Relaxed structures: CdZnSSe

One point defect at a time was put into CdZnSSe: Cd-on-S antisite; H interstitial. The perfect cell has 36 atoms. Its lattice was held, and the atoms relaxed.

A neutral Cd-on-S antisite in CdZnSSe (P3m1), 36-atom cell, spin-polarized, relaxed in PBEsol (GPAW):
{"group": "R3m", "cell": {"a": 12.027, "c": 20.148}, "sites": [["Cd", "3a", 0, 0, 0.0001], ["Cd", "3a", 0, 0, 0.173], ["Cd", "3a", 0, 0, 0.5081], ["Cd", "3a", 0, 0, 0.8639], ["Cd", "18c", 0.0004, 0.3318, 0.1696], ["S", "3a", 0, 0, 0.2957], ["S", "3a", 0, 0, 0.6318], ["S", "18c", 0.0094, 0.3366, 0.2947], ["Se", "9b", 0.1051, 0.2103, 0.7888], ["Se", "9b", 0.1099, 0.2198, 0.1103], ["Se", "9b", 0.1099, 0.2199, 0.4498], ["Zn", "9b", 0.0805, 0.5403, 0.6544], ["Zn", "9b", 0.1095, 0.2189, 0.6667], ["Zn", "9b", 0.1108, 0.2216, 0.3291]]}

A neutral H interstitial in CdZnSSe (P3m1), 36-atom cell, relaxed in PBEsol (GPAW):
37
Lattice="-6.0136 -3.4719 6.7161 0 6.9439 6.7161 -6.0136 3.4719 -6.7161" pbc="T T T"
S -6.022 3.504 -5.98
Cd -6.075 3.426 -3.48
Se -4.016 2.339 -2.37
Se -8.018 2.226 -2.271
Se -6.057 5.75 -2.35
Zn -8.018 3.554 -0.245
H -8.018 0.843 0.136
Zn -3.989 2.353 0.067
Zn -6.019 5.862 0.081
S -4.001 0.032 0.736
S -2.005 3.496 0.718
S -4.009 6.936 0.722
S -8.018 7.02 0.734
S -8.018 -0.361 0.793
S -10.122 3.597 0.761
S -5.914 3.597 0.761
Cd -3.948 -0.046 3.236
Cd -10.103 3.49 3.249
Cd -5.934 3.49 3.249
Cd -2.005 3.488 3.215
Cd -8.018 6.854 3.213
Cd -3.968 6.977 3.22
Cd -8.018 0.085 3.324
Se -6.006 -1.132 4.346
Se -8.018 2.421 4.322
Se -3.966 2.278 4.367
Se -10.065 5.818 4.352
Se -5.971 5.818 4.352
Se -2.005 5.787 4.366
Zn -6.033 -1.119 6.783
Zn -8.018 2.312 6.755
Zn -4.004 2.39 6.797
Zn -10.165 5.7 6.76
Zn -5.871 5.7 6.76
Zn -2.005 5.851 6.803
S -6.014 3.464 7.438
Cd -6.054 3.505 9.936
